Relaxed structures: Ta2NbSi6

The amount of Al in Ta2NbSi6 was varied, by putting it in place of one Si atom (next to 3 Nb, 9 Si and 2 Ta) in cells of 36 and 9 atoms. In each cell the atoms and the lattice relaxed.

Ta2NbSi6 (C222), relaxed in r2SCAN (VASP):
{"group": "C222", "cell": {"a": 4.786, "b": 8.29, "c": 6.563}, "sites": [["Nb", "2b", 0, 0.5, 0], ["Si", "4g", 0, 0.1584, 0], ["Si", "8l", 0.2378, 0.0788, 0.3329], ["Ta", "4k", 0.25, 0.25, 0.6655]]}

Ta2NbSi6 (C222), relaxed in SCAN (GPAW):
{"group": "C222", "cell": {"a": 4.778, "b": 8.272, "c": 6.543}, "sites": [["Nb", "2b", 0, 0.5, 0], ["Si", "4g", 0, 0.1587, 0], ["Si", "8l", 0.2384, 0.0792, 0.3333], ["Ta", "4k", 0.25, 0.25, 0.6658]]}

Al substituting for Si (next to 3 Nb, 9 Si and 2 Ta) in Ta2NbSi6 (C222), 4.17% Al, relaxed in r2SCAN (VASP):
36
Lattice="-4.7901 0 -6.5869 4.7873 0 -6.5848 -4.7887 -8.2968 -0.001" pbc="T T T"
Si -3.634 -7.625 -10.988
Si -3.535 -4.803 -10.979
Si -1.264 -3.509 -10.997
Si -1.135 -0.647 -10.978
Si -5.947 -7.625 -8.772
Ta -3.592 -6.225 -8.782
Si -1.263 -4.79 -8.768
Si -3.537 -3.498 -8.789
Ta -1.198 -2.07 -8.795
Si 1.13 -0.647 -8.78
Nb -2.396 -8.295 -6.586
Si -4.824 -6.958 -6.579
Si 0.032 -6.958 -6.594
Al -7.184 -5.497 -6.587
Si -2.396 -5.471 -6.586
Nb -4.766 -4.13 -6.596
Nb -0.025 -4.13 -6.577
Si -2.396 -2.827 -6.586
Si 2.393 -2.828 -6.585
Si -4.794 -1.316 -6.584
Si 0.003 -1.316 -6.589
Nb -2.396 -0.046 -6.586
Si -3.653 -7.656 -4.412
Ta -1.2 -6.225 -4.391
Si -3.528 -4.79 -4.404
Si -1.255 -3.498 -4.384
Ta -3.593 -2.07 -4.378
Ta 1.198 -2.074 -4.379
Si -1.141 -0.653 -4.39
Ta -5.958 -6.233 -4.326
Ta -3.621 -6.233 -2.262
Si -5.926 -7.656 -2.176
Si -1.257 -4.803 -2.194
Si -3.527 -3.509 -2.176
Ta -1.199 -2.074 -2.207
Si 1.139 -0.653 -2.196

Al substituting for Si (next to 3 Nb, 9 Si and 2 Ta) in Ta2NbSi6 (C222), 4.17% Al, relaxed in PBEsol (GPAW):
36
Lattice="-4.7731 0 -6.5895 4.7694 0 -6.5868 -4.7712 -8.2711 -0.0013" pbc="T T T"
Si -3.614 -7.599 -10.994
Si -3.531 -4.792 -10.983
Si -1.25 -3.493 -11.001
Si -1.14 -0.649 -10.983
Si -5.934 -7.599 -8.774
Ta -3.58 -6.207 -8.786
Si -1.25 -4.78 -8.77
Si -3.533 -3.482 -8.791
Ta -1.195 -2.064 -8.797
Si 1.134 -0.649 -8.782
Nb -2.387 -8.27 -6.589
Si -4.803 -6.931 -6.58
Si 0.028 -6.931 -6.597
Al -7.159 -5.484 -6.59
Si -2.387 -5.464 -6.589
Nb -4.749 -4.117 -6.599
Nb -0.026 -4.117 -6.579
Si -2.387 -2.811 -6.589
Si 2.384 -2.809 -6.587
Si -4.777 -1.321 -6.587
Si 0.002 -1.321 -6.591
Nb -2.387 -0.046 -6.589
Si -3.63 -7.627 -4.414
Ta -1.195 -6.207 -4.392
Si -3.525 -4.78 -4.408
Si -1.242 -3.482 -4.387
Ta -3.58 -2.064 -4.38
Ta 1.193 -2.067 -4.38
Si -1.145 -0.655 -4.394
Ta -5.937 -6.213 -4.33
Ta -3.607 -6.213 -2.261
Si -5.915 -7.627 -2.177
Si -1.244 -4.792 -2.194
Si -3.525 -3.493 -2.177
Ta -1.195 -2.067 -2.208
Si 1.143 -0.655 -2.195

Al substituting for Si (next to 3 Nb, 9 Si and 2 Ta) in Ta2NbSi6 (C222), 4.17% Al, relaxed in PBE (CP2K):
36
Lattice="-4.8064 0 -6.6261 4.8018 0 -6.6228 -4.8041 -8.3269 -0.0017" pbc="T T T"
Si -3.641 -7.65 -11.051
Si -1.262 -3.516 -11.058
Si -3.553 -4.825 -11.042
Si -1.147 -0.654 -11.04
Si -5.974 -7.65 -8.826
Ta -3.605 -6.248 -8.835
Si -1.262 -4.812 -8.822
Si -3.556 -3.506 -8.843
Ta -1.203 -2.079 -8.847
Si 1.14 -0.654 -8.833
Nb -2.404 -8.326 -6.625
Si -4.839 -6.975 -6.617
Si 0.03 -6.975 -6.633
Al -7.208 -5.519 -6.627
Si -2.404 -5.502 -6.625
Nb -4.782 -4.144 -6.635
Nb -0.027 -4.144 -6.616
Si -2.404 -2.828 -6.625
Si 2.4 -2.829 -6.624
Si -4.81 -1.331 -6.624
Si 0.002 -1.331 -6.627
Nb -2.404 -0.047 -6.625
Si -3.658 -7.679 -4.435
Ta -5.978 -6.256 -4.353
Ta -1.203 -6.248 -4.415
Si -3.547 -4.812 -4.428
Si -1.253 -3.506 -4.407
Ta -3.606 -2.079 -4.404
Ta 1.202 -2.081 -4.404
Si -1.151 -0.66 -4.414
Ta -3.632 -6.256 -2.275
Si -5.952 -7.679 -2.192
Si -1.256 -4.825 -2.208
Si -3.547 -3.516 -2.192
Ta -1.204 -2.081 -2.221
Si 1.149 -0.66 -2.211

Al substituting for Si (next to 3 Nb, 9 Si and 2 Ta) in Ta2NbSi6 (C222), 16.7% Al, relaxed in r2SCAN (VASP):
9
Lattice="4.8007 0 0.0035 2.4004 4.1641 0.0017 0.0046 0 6.6456" pbc="T T T"
Si 4.801 1.36 0.003
Al 2.4 2.797 0.002
Nb 4.801 4.137 0.003
Si 1.17 0.655 2.183
Si 6.079 3.525 2.216
Ta 3.651 2.083 2.28
Ta 5.955 2.083 4.372
Si 3.527 3.525 4.437
Si 3.636 0.655 4.466

Al substituting for Si (next to 3 Nb, 9 Si and 2 Ta) in Ta2NbSi6 (C222), 16.7% Al, relaxed in PBEsol (GPAW):
9
Lattice="4.7849 0 0.0048 2.3925 4.1532 0.0024 0.0065 0 6.6435" pbc="T T T"
Si 4.785 1.359 0.005
Al 2.392 2.784 0.002
Nb 4.785 4.126 0.005
Si 1.176 0.659 2.183
Si 6.052 3.512 2.216
Ta 3.637 2.078 2.279
Ta 5.939 2.078 4.374
Si 3.524 3.512 4.438
Si 3.615 0.659 4.465

Al substituting for Si (next to 3 Nb, 9 Si and 2 Ta) in Ta2NbSi6 (C222), 16.7% Al, relaxed in SCAN (GPAW):
9
Lattice="4.7925 0 0.0032 2.3963 4.1548 0.0016 0.0043 0 6.6245" pbc="T T T"
Si 4.793 1.355 0.003
Al 2.396 2.78 0.002
Nb 4.793 4.118 0.003
Si 1.181 0.663 2.179
Si 6.073 3.515 2.209
Ta 3.655 2.082 2.274
Si 3.616 0.663 4.449
Ta 5.934 2.082 4.357
Si 3.516 3.515 4.422

Al substituting for Si (next to 3 Nb, 9 Si and 2 Ta) in Ta2NbSi6 (C222), 16.7% Al, relaxed in PBE (CP2K):
9
Lattice="4.8176 0 0.0054 2.4088 4.1807 0.0027 0.0073 0 6.682" pbc="T T T"
Si 4.818 1.373 0.005
Al 2.409 2.806 0.003
Nb 4.818 4.156 0.005
Si 1.18 0.661 2.199
Si 6.096 3.534 2.231
Ta 3.662 2.089 2.295
Ta 5.98 2.089 4.397
Si 3.645 0.661 4.488
Si 3.546 3.534 4.462
